Crystal record: BaSnS2 (R-3m)

BaSnS2 was built from PbSnS2 (R-3m) by replacing Pb by Ba.

Structure relaxed by PBEsol in the program VASP. Also run on that structure: G0W0@PBE (VASP). Relaxed separately: the machine-learned potential PET-OMat-S.

Computing times, on virtual CPUs of a shared server
Method | k-points | One run
PBEsol (VASP) | 7×7×7 | not given
r2SCAN (GPAW) | 7×7×7 | 9.4 min on 2 CPUs
PBE0 (PySCF) | 4×4×4 | not given
G0W0@PBE (VASP) | 4×4×4 | not given
PET-OMat-S | n/a | under 1 s on 1 CPU
One run is the wall time to compute the 4-atom cell from scratch, at fixed geometry with those k-points, plus any analysis of its bands, orbitals and charges, which differs between methods.

A machine-learned potential finds that this structure, once disturbed, distorts and gains at least 69 meV per atom. The G0W0@PBE gap is rough, as its k-mesh is coarse. The formation energy's elemental references include the S8 molecule.

The crystal is trigonal (R-3m). Its primitive cell in extended XYZ format, in Å:
4
Lattice="2.1519 3.7271 0 -2.1519 3.7271 0 0 -2.4848 7.0172" pbc="T T T"
S 0 0 5.133
S 0 4.97 1.885
Sn 0 2.485 3.509
Ba 0 0 0

Ba has 6 S at 3.12 Å; Sn has 6 S at 2.97 Å.

At 0 K, PBEsol finds no imaginary vibration at the zone centre, though PET-OMat-S finds a vibration that is very soft or unstable.

Property | PBEsol | G0W0@PBE | PET-OMat-S
Band gap (eV) | 1.21 | 1.97 | n/a
Formation energy (eV/atom) | −1.218 | n/a | −1.204
Volume per atom (Å³) | 28.14 | n/a | 29.50
Bulk modulus (GPa) | 53 | n/a | 45
Harmonic-mean electron mass (m_e) | 0.267 | n/a | n/a
Shear modulus (GPa) | 26 | n/a | 24

In PBEsol the gap is nearly direct; the valence edge is mainly S p and Sn s; the conduction edge is mainly Sn p and S s. The hybrid PBE0 in the program PySCF disagrees on the band gap, giving 2.65 eV.

A sample of this composition has been made, with a cell that fits P21/c (Gunatilleke et al., 2022).